Relaxed structures: Si2GeSn

The amount of As in Si2GeSn was varied, by putting it in place of one Sn atom in cells of 32 and 16 atoms. In each cell the atoms and the lattice relaxed.

As substituting for Sn in Si2GeSn (Pmma), 12.5% As, relaxed in LDA (GPAW):
{"group": "Fmm2", "cell": {"a": 8.067, "b": 16.007, "c": 22.869}, "sites": [["As", "4a", 0, 0, 0.7713], ["Ge", "8b", 0.25, 0.25, 0.2033], ["Ge", "8d", 0.2478, 0, 0.7061], ["Ge", "16e", 0.2485, 0.1241, 0.9206], ["Si", "4a", 0, 0, 0.0345], ["Si", "4a", 0, 0, 0.5343], ["Si", "8b", 0.25, 0.25, 0.4786], ["Si", "8c", 0, 0.1238, 0.0914], ["Si", "8c", 0, 0.1246, 0.5906], ["Si", "8c", 0, 0.2498, 0.5345], ["Si", "8d", 0.2499, 0, 0.4795], ["Si", "16e", 0.2485, 0.1244, 0.6463], ["Sn", "4a", 0, 0, 0.2758], ["Sn", "8c", 0, 0.1205, 0.8495], ["Sn", "8c", 0, 0.1285, 0.3528], ["Sn", "8c", 0, 0.2478, 0.772]]}

As substituting for Sn in Si2GeSn (Pmma), 25% As, relaxed in LDA (GPAW):
16
Lattice="-3.9766 0 -4.0308 -3.9766 0 4.0308 3.9766 11.3814 0" pbc="T T T"
Ge -2.982 8.132 -2.061
Si -2.982 1.896 -1.987
Ge -0.994 3.238 -2.015
Si -0.994 9.472 -2.015
Si -2.982 0.605 0
Si -6.959 0.673 0
Sn -5.026 4.825 0
Sn -0.939 4.825 0
Sn -2.982 6.595 0
As 0.994 6.615 0
Si -1.025 10.72 0
Si 3.013 10.72 0
Si -2.982 1.896 1.987
Ge -0.994 3.238 2.015
Si -0.994 9.472 2.015
Ge -2.982 8.132 2.061
